Relaxed structures: La2Au3ZnGa4

In La2Au3ZnGa4, one Ga atom in 16 (site 1 of 3) was replaced by Al, Ge or In. All runs used one cell of 40 atoms, in which the atoms and the lattice relaxed.

La2Au3ZnGa4 (P-4m2), relaxed in HSE06:
{"group": "P-4m2", "cell": {"a": 4.4, "c": 10.692}, "sites": [["Au", "1a", 0, 0, 0], ["Au", "2g", 0, 0.5, 0.6304], ["Ga", "1c", 0.5, 0.5, 0.5], ["Ga", "1d", 0, 0, 0.5], ["Ga", "2g", 0, 0.5, 0.8673], ["La", "2g", 0, 0.5, 0.249], ["Zn", "1b", 0.5, 0.5, 0]]}

La2Au3ZnGa4 (P-4m2), relaxed in HISS:
{"group": "P-4m2", "cell": {"a": 4.389, "c": 10.662}, "sites": [["Au", "1a", 0, 0, 0], ["Au", "2g", 0, 0.5, 0.63], ["Ga", "1c", 0.5, 0.5, 0.5], ["Ga", "1d", 0, 0, 0.5], ["Ga", "2g", 0, 0.5, 0.8674], ["La", "2g", 0, 0.5, 0.2492], ["Zn", "1b", 0.5, 0.5, 0]]}

Al substituting for Ga (site 1 of 3) in La2Au3ZnGa4 (P-4m2), 1 in 16, relaxed in r2SCAN:
{"group": "I-4m2", "cell": {"a": 8.783, "c": 21.298}, "sites": [["Al", "2c", 0, 0.5, 0.25], ["Au", "8g", 0.25, 0.25, 0.5], ["Au", "8i", 0, 0.2493, 0.6852], ["Au", "8i", 0, 0.2534, 0.1844], ["Ga", "2d", 0, 0.5, 0.75], ["Ga", "4e", 0, 0, 0.2489], ["Ga", "8h", 0.2483, 0.2517, 0.25], ["Ga", "8i", 0, 0.2501, 0.0655], ["Ga", "8i", 0, 0.2506, 0.5659], ["La", "8i", 0, 0.2482, 0.3769], ["La", "8i", 0, 0.2502, 0.8757], ["Zn", "2a", 0, 0, 0], ["Zn", "2b", 0, 0, 0.5], ["Zn", "4f", 0, 0.5, 0.5003]]}

Al substituting for Ga (site 1 of 3) in La2Au3ZnGa4 (P-4m2), 1 in 16, relaxed in PBEsol:
{"group": "I-4m2", "cell": {"a": 8.714, "c": 21.121}, "sites": [["Al", "2c", 0, 0.5, 0.25], ["Au", "8g", 0.25, 0.25, 0.5], ["Au", "8i", 0, 0.2494, 0.6849], ["Au", "8i", 0, 0.253, 0.1842], ["Ga", "2d", 0, 0.5, 0.75], ["Ga", "4e", 0, 0, 0.249], ["Ga", "8h", 0.2486, 0.2514, 0.25], ["Ga", "8i", 0, 0.2502, 0.0656], ["Ga", "8i", 0, 0.2506, 0.566], ["La", "8i", 0, 0.2482, 0.3768], ["La", "8i", 0, 0.2502, 0.8756], ["Zn", "2a", 0, 0, 0], ["Zn", "2b", 0, 0, 0.5], ["Zn", "4f", 0, 0.5, 0.5003]]}

Al substituting for Ga (site 1 of 3) in La2Au3ZnGa4 (P-4m2), 1 in 16, relaxed in HSE06:
{"group": "I-4m2", "cell": {"a": 8.797, "c": 21.39}, "sites": [["Al", "2c", 0, 0.5, 0.25], ["Au", "8g", 0.25, 0.25, 0], ["Au", "8i", 0, 0.2494, 0.6853], ["Au", "8i", 0, 0.2534, 0.1848], ["Ga", "2d", 0, 0.5, 0.75], ["Ga", "4e", 0, 0, 0.2489], ["Ga", "8h", 0.2486, 0.2514, 0.25], ["Ga", "8i", 0, 0.2502, 0.0664], ["Ga", "8i", 0, 0.2505, 0.5666], ["La", "8i", 0, 0.2484, 0.3762], ["La", "8i", 0, 0.2501, 0.8752], ["Zn", "2a", 0, 0, 0], ["Zn", "2b", 0, 0, 0.5], ["Zn", "4f", 0, 0.5, 0.5002]]}

Al substituting for Ga (site 1 of 3) in La2Au3ZnGa4 (P-4m2), 1 in 16, relaxed in HISS:
{"group": "I-4m2", "cell": {"a": 8.775, "c": 21.333}, "sites": [["Al", "2c", 0, 0.5, 0.25], ["Au", "8g", 0.25, 0.25, 0], ["Au", "8i", 0, 0.2495, 0.6856], ["Au", "8i", 0, 0.2529, 0.1849], ["Ga", "2d", 0, 0.5, 0.75], ["Ga", "4e", 0, 0, 0.249], ["Ga", "8h", 0.2484, 0.2516, 0.25], ["Ga", "8i", 0, 0.2502, 0.0663], ["Ga", "8i", 0, 0.2505, 0.5666], ["La", "8i", 0, 0.2484, 0.3761], ["La", "8i", 0, 0.2501, 0.8751], ["Zn", "2a", 0, 0, 0], ["Zn", "2b", 0, 0, 0.5], ["Zn", "4f", 0, 0.5, 0.5002]]}

Ge substituting for Ga (site 1 of 3) in La2Au3ZnGa4 (P-4m2), 1 in 16, relaxed in r2SCAN:
{"group": "I-4m2", "cell": {"a": 8.786, "c": 21.314}, "sites": [["Au", "8g", 0.2491, 0.2491, 0], ["Au", "8i", 0, 0.2474, 0.1854], ["Au", "8i", 0, 0.2509, 0.6832], ["Ga", "2d", 0, 0.5, 0.75], ["Ga", "4e", 0, 0, 0.2517], ["Ga", "8h", 0.2466, 0.2534, 0.75], ["Ga", "8i", 0, 0.2495, 0.5647], ["Ga", "8i", 0, 0.2497, 0.0661], ["Ge", "2c", 0, 0.5, 0.25], ["La", "8i", 0, 0.2495, 0.8766], ["La", "8i", 0, 0.2512, 0.3755], ["Zn", "2a", 0, 0, 0], ["Zn", "2b", 0, 0, 0.5], ["Zn", "4f", 0, 0.5, 0.0008]]}

Ge substituting for Ga (site 1 of 3) in La2Au3ZnGa4 (P-4m2), 1 in 16, relaxed in PBEsol:
{"group": "I-4m2", "cell": {"a": 8.715, "c": 21.141}, "sites": [["Au", "8g", 0.2491, 0.2491, 0], ["Au", "8i", 0, 0.2479, 0.1851], ["Au", "8i", 0, 0.2509, 0.683], ["Ga", "2d", 0, 0.5, 0.75], ["Ga", "4e", 0, 0, 0.2516], ["Ga", "8h", 0.247, 0.253, 0.75], ["Ga", "8i", 0, 0.2496, 0.5648], ["Ga", "8i", 0, 0.2497, 0.0662], ["Ge", "2c", 0, 0.5, 0.25], ["La", "8i", 0, 0.2495, 0.8764], ["La", "8i", 0, 0.251, 0.3755], ["Zn", "2a", 0, 0, 0], ["Zn", "2b", 0, 0, 0.5], ["Zn", "4f", 0, 0.5, 0.0008]]}

Ge substituting for Ga (site 1 of 3) in La2Au3ZnGa4 (P-4m2), 1 in 16, relaxed in HSE06:
{"group": "I-4m2", "cell": {"a": 8.792, "c": 21.437}, "sites": [["Au", "8g", 0.2492, 0.2492, 0], ["Au", "8i", 0, 0.2482, 0.1855], ["Au", "8i", 0, 0.2508, 0.6833], ["Ga", "2d", 0, 0.5, 0.75], ["Ga", "4e", 0, 0, 0.2516], ["Ga", "8h", 0.2467, 0.2533, 0.75], ["Ga", "8i", 0, 0.2495, 0.0668], ["Ga", "8i", 0, 0.2496, 0.5655], ["Ge", "2c", 0, 0.5, 0.25], ["La", "8i", 0, 0.2494, 0.8762], ["La", "8i", 0, 0.2513, 0.3751], ["Zn", "2a", 0, 0, 0], ["Zn", "2b", 0, 0, 0.5], ["Zn", "4f", 0, 0.5, 0.0008]]}

Ge substituting for Ga (site 1 of 3) in La2Au3ZnGa4 (P-4m2), 1 in 16, relaxed in HISS:
{"group": "I-4m2", "cell": {"a": 8.77, "c": 21.376}, "sites": [["Au", "8g", 0.2493, 0.2493, 0], ["Au", "8i", 0, 0.2484, 0.1858], ["Au", "8i", 0, 0.2508, 0.6835], ["Ga", "2d", 0, 0.5, 0.75], ["Ga", "4e", 0, 0, 0.2515], ["Ga", "8h", 0.2465, 0.2535, 0.75], ["Ga", "8i", 0, 0.2494, 0.0668], ["Ga", "8i", 0, 0.2495, 0.5655], ["Ge", "2c", 0, 0.5, 0.25], ["La", "8i", 0, 0.2494, 0.876], ["La", "8i", 0, 0.2514, 0.3749], ["Zn", "2a", 0, 0, 0], ["Zn", "2b", 0, 0, 0.5], ["Zn", "4f", 0, 0.5, 0.0008]]}

In substituting for Ga (site 1 of 3) in La2Au3ZnGa4 (P-4m2), 1 in 16, relaxed in r2SCAN:
{"group": "I-4m2", "cell": {"a": 8.797, "c": 21.444}, "sites": [["Au", "8g", 0.2496, 0.2496, 0.5], ["Au", "8i", 0, 0.2394, 0.1817], ["Au", "8i", 0, 0.2504, 0.6842], ["Ga", "2d", 0, 0.5, 0.75], ["Ga", "4e", 0, 0, 0.2516], ["Ga", "8h", 0.2498, 0.2502, 0.25], ["Ga", "8i", 0, 0.2501, 0.5656], ["Ga", "8i", 0, 0.2502, 0.0644], ["In", "2c", 0, 0.5, 0.25], ["La", "8i", 0, 0.2479, 0.378], ["La", "8i", 0, 0.2514, 0.8765], ["Zn", "2a", 0, 0, 0], ["Zn", "2b", 0, 0, 0.5], ["Zn", "4f", 0, 0.5, 0.5003]]}

In substituting for Ga (site 1 of 3) in La2Au3ZnGa4 (P-4m2), 1 in 16, relaxed in PBEsol:
{"group": "I-4m2", "cell": {"a": 8.724, "c": 21.28}, "sites": [["Au", "8g", 0.2495, 0.2495, 0.5], ["Au", "8i", 0, 0.2391, 0.1815], ["Au", "8i", 0, 0.2507, 0.6839], ["Ga", "2d", 0, 0.5, 0.75], ["Ga", "4e", 0, 0, 0.252], ["Ga", "8h", 0.2498, 0.2502, 0.25], ["Ga", "8i", 0, 0.25, 0.5657], ["Ga", "8i", 0, 0.2504, 0.0644], ["In", "2c", 0, 0.5, 0.25], ["La", "8i", 0, 0.2482, 0.3779], ["La", "8i", 0, 0.2514, 0.8766], ["Zn", "2a", 0, 0, 0], ["Zn", "2b", 0, 0, 0.5], ["Zn", "4f", 0, 0.5, 0.5003]]}

In substituting for Ga (site 1 of 3) in La2Au3ZnGa4 (P-4m2), 1 in 16, relaxed in HSE06:
{"group": "I-4m2", "cell": {"a": 8.809, "c": 21.548}, "sites": [["Au", "8g", 0.2496, 0.2496, 0.5], ["Au", "8i", 0, 0.2397, 0.182], ["Au", "8i", 0, 0.2504, 0.6844], ["Ga", "2d", 0, 0.5, 0.75], ["Ga", "4e", 0, 0, 0.2516], ["Ga", "8h", 0.2499, 0.2501, 0.25], ["Ga", "8i", 0, 0.25, 0.5663], ["Ga", "8i", 0, 0.2503, 0.0652], ["In", "2c", 0, 0.5, 0.25], ["La", "8i", 0, 0.2481, 0.3775], ["La", "8i", 0, 0.2514, 0.8761], ["Zn", "2a", 0, 0, 0], ["Zn", "2b", 0, 0, 0.5], ["Zn", "4f", 0, 0.5, 0.5003]]}

In substituting for Ga (site 1 of 3) in La2Au3ZnGa4 (P-4m2), 1 in 16, relaxed in HISS:
{"group": "I-4m2", "cell": {"a": 8.789, "c": 21.478}, "sites": [["Au", "8g", 0.2497, 0.2497, 0.5], ["Au", "8i", 0, 0.24, 0.1822], ["Au", "8i", 0, 0.2503, 0.6846], ["Ga", "2d", 0, 0.5, 0.75], ["Ga", "4e", 0, 0, 0.2515], ["Ga", "8h", 0.2498, 0.2502, 0.25], ["Ga", "8i", 0, 0.25, 0.5662], ["Ga", "8i", 0, 0.2502, 0.0651], ["In", "2c", 0, 0.5, 0.25], ["La", "8i", 0, 0.248, 0.3774], ["La", "8i", 0, 0.2515, 0.876], ["Zn", "2a", 0, 0, 0], ["Zn", "2b", 0, 0, 0.5], ["Zn", "4f", 0, 0.5, 0.5003]]}
